Relaxed structures: Ca2Ni3AgSb4

In Ca2Ni3AgSb4, one Ag atom in 4 was replaced by Pt or Au. All runs used one cell of 40 atoms, in which the atoms and the lattice relaxed.

Ca2Ni3AgSb4 (P-4m2), relaxed in HSE06:
{"group": "P-4m2", "cell": {"a": 4.45, "c": 10.49}, "sites": [["Ag", "1b", 0.5, 0.5, 0], ["Ca", "2g", 0, 0.5, 0.2459], ["Ni", "1a", 0, 0, 0], ["Ni", "2g", 0, 0.5, 0.6184], ["Sb", "1c", 0.5, 0.5, 0.5], ["Sb", "1d", 0, 0, 0.5], ["Sb", "2g", 0, 0.5, 0.8553]]}

Ca2Ni3AgSb4 (P-4m2), relaxed in HISS:
{"group": "P-4m2", "cell": {"a": 4.427, "c": 10.495}, "sites": [["Ag", "1b", 0.5, 0.5, 0], ["Ca", "2g", 0, 0.5, 0.2448], ["Ni", "1a", 0, 0, 0], ["Ni", "2g", 0, 0.5, 0.6185], ["Sb", "1c", 0.5, 0.5, 0.5], ["Sb", "1d", 0, 0, 0.5], ["Sb", "2g", 0, 0.5, 0.8553]]}

Pt substituting for Ag in Ca2Ni3AgSb4 (P-4m2), 1 in 4, relaxed in r2SCAN:
{"group": "I-4m2", "cell": {"a": 8.926, "c": 20.821}, "sites": [["Ag", "2b", 0, 0, 0.5], ["Ag", "4f", 0, 0.5, 0.501], ["Ca", "8i", 0, 0.2487, 0.6235], ["Ca", "8i", 0, 0.249, 0.1225], ["Ni", "8g", 0.2494, 0.2494, 0], ["Ni", "8i", 0, 0.2493, 0.3084], ["Ni", "8i", 0, 0.2502, 0.8105], ["Pt", "2a", 0, 0, 0], ["Sb", "2c", 0, 0.5, 0.25], ["Sb", "2d", 0, 0.5, 0.75], ["Sb", "4e", 0, 0, 0.2487], ["Sb", "8h", 0.2491, 0.2509, 0.75], ["Sb", "8i", 0, 0.2442, 0.9294], ["Sb", "8i", 0, 0.2504, 0.4274]]}

Pt substituting for Ag in Ca2Ni3AgSb4 (P-4m2), 1 in 4, relaxed in PBEsol:
{"group": "I-4m2", "cell": {"a": 8.863, "c": 20.64}, "sites": [["Ag", "2b", 0, 0, 0.5], ["Ag", "4f", 0, 0.5, 0.501], ["Ca", "8i", 0, 0.2488, 0.6233], ["Ca", "8i", 0, 0.249, 0.1223], ["Ni", "8g", 0.2494, 0.2494, 0], ["Ni", "8i", 0, 0.2494, 0.3091], ["Ni", "8i", 0, 0.2503, 0.8108], ["Pt", "2a", 0, 0, 0], ["Sb", "2c", 0, 0.5, 0.25], ["Sb", "2d", 0, 0.5, 0.75], ["Sb", "4e", 0, 0, 0.2488], ["Sb", "8h", 0.2493, 0.2507, 0.75], ["Sb", "8i", 0, 0.2449, 0.9296], ["Sb", "8i", 0, 0.2505, 0.428]]}

Pt substituting for Ag in Ca2Ni3AgSb4 (P-4m2), 1 in 4, relaxed in HSE06:
{"group": "I-4m2", "cell": {"a": 8.909, "c": 20.8}, "sites": [["Ag", "2b", 0, 0, 0.5], ["Ag", "4f", 0, 0.5, 0.5008], ["Ca", "8i", 0, 0.2483, 0.6227], ["Ca", "8i", 0, 0.2498, 0.122], ["Ni", "8g", 0.2498, 0.2498, 0], ["Ni", "8i", 0, 0.2488, 0.3078], ["Ni", "8i", 0, 0.2507, 0.8109], ["Pt", "2a", 0, 0, 0], ["Sb", "2c", 0, 0.5, 0.25], ["Sb", "2d", 0, 0.5, 0.75], ["Sb", "4e", 0, 0, 0.2481], ["Sb", "8h", 0.2485, 0.2515, 0.75], ["Sb", "8i", 0, 0.2434, 0.9302], ["Sb", "8i", 0, 0.2505, 0.4272]]}

Pt substituting for Ag in Ca2Ni3AgSb4 (P-4m2), 1 in 4, relaxed in HISS:
{"group": "I-4m2", "cell": {"a": 8.863, "c": 20.804}, "sites": [["Ag", "2b", 0, 0, 0.5], ["Ag", "4f", 0, 0.5, 0.5008], ["Ca", "8i", 0, 0.2479, 0.6222], ["Ca", "8i", 0, 0.2504, 0.1218], ["Ni", "8g", 0.2492, 0.2492, 0], ["Ni", "8i", 0, 0.2486, 0.3077], ["Ni", "8i", 0, 0.2509, 0.8111], ["Pt", "2a", 0, 0, 0], ["Sb", "2c", 0, 0.5, 0.25], ["Sb", "2d", 0, 0.5, 0.75], ["Sb", "4e", 0, 0, 0.2479], ["Sb", "8h", 0.2483, 0.2517, 0.75], ["Sb", "8i", 0, 0.243, 0.9304], ["Sb", "8i", 0, 0.2506, 0.4271]]}

Au substituting for Ag in Ca2Ni3AgSb4 (P-4m2), 1 in 4, relaxed in r2SCAN:
{"group": "I-4m2", "cell": {"a": 8.929, "c": 20.93}, "sites": [["Ag", "2b", 0, 0, 0.5], ["Ag", "4f", 0, 0.5, 0.0005], ["Au", "2a", 0, 0, 0], ["Ca", "8i", 0, 0.2487, 0.1232], ["Ca", "8i", 0, 0.2488, 0.6241], ["Ni", "8g", 0.2473, 0.2473, 0.5], ["Ni", "8i", 0, 0.2497, 0.3088], ["Ni", "8i", 0, 0.2498, 0.8096], ["Sb", "2c", 0, 0.5, 0.25], ["Sb", "2d", 0, 0.5, 0.75], ["Sb", "4e", 0, 0, 0.2494], ["Sb", "8h", 0.2498, 0.2502, 0.75], ["Sb", "8i", 0, 0.2498, 0.4271], ["Sb", "8i", 0, 0.2503, 0.9279]]}

Au substituting for Ag in Ca2Ni3AgSb4 (P-4m2), 1 in 4, relaxed in PBEsol:
{"group": "I-4m2", "cell": {"a": 8.866, "c": 20.737}, "sites": [["Ag", "2b", 0, 0, 0.5], ["Ag", "4f", 0, 0.5, 0.0005], ["Au", "2a", 0, 0, 0], ["Ca", "8i", 0, 0.2488, 0.6238], ["Ca", "8i", 0, 0.2488, 0.123], ["Ni", "8g", 0.2479, 0.2479, 0.5], ["Ni", "8i", 0, 0.2497, 0.3093], ["Ni", "8i", 0, 0.2499, 0.81], ["Sb", "2c", 0, 0.5, 0.25], ["Sb", "2d", 0, 0.5, 0.75], ["Sb", "4e", 0, 0, 0.2495], ["Sb", "8h", 0.2498, 0.2502, 0.75], ["Sb", "8i", 0, 0.2498, 0.4277], ["Sb", "8i", 0, 0.2507, 0.9283]]}

Au substituting for Ag in Ca2Ni3AgSb4 (P-4m2), 1 in 4, relaxed in HSE06:
{"group": "I-4m2", "cell": {"a": 8.907, "c": 20.929}, "sites": [["Ag", "2b", 0, 0, 0.5], ["Ag", "4f", 0, 0.5, 0.0003], ["Au", "2a", 0, 0, 0], ["Ca", "8i", 0, 0.2487, 0.6231], ["Ca", "8i", 0, 0.2491, 0.1223], ["Ni", "8g", 0.2478, 0.2478, 0.5], ["Ni", "8i", 0, 0.2496, 0.3087], ["Ni", "8i", 0, 0.2499, 0.8097], ["Sb", "2c", 0, 0.5, 0.25], ["Sb", "2d", 0, 0.5, 0.75], ["Sb", "4e", 0, 0, 0.2494], ["Sb", "8h", 0.2496, 0.2504, 0.75], ["Sb", "8i", 0, 0.2499, 0.9283], ["Sb", "8i", 0, 0.2499, 0.4274]]}

Au substituting for Ag in Ca2Ni3AgSb4 (P-4m2), 1 in 4, relaxed in HISS:
{"group": "I-4m2", "cell": {"a": 8.861, "c": 20.935}, "sites": [["Ag", "2b", 0, 0, 0.5], ["Ag", "4f", 0, 0.5, 0.0003], ["Au", "2a", 0, 0, 0], ["Ca", "8i", 0, 0.2486, 0.6226], ["Ca", "8i", 0, 0.2493, 0.1219], ["Ni", "8g", 0.248, 0.248, 0.5], ["Ni", "8i", 0, 0.2495, 0.3087], ["Ni", "8i", 0, 0.2499, 0.8098], ["Sb", "2c", 0, 0.5, 0.25], ["Sb", "2d", 0, 0.5, 0.75], ["Sb", "4e", 0, 0, 0.2493], ["Sb", "8h", 0.2496, 0.2504, 0.75], ["Sb", "8i", 0, 0.2497, 0.9283], ["Sb", "8i", 0, 0.25, 0.4274]]}
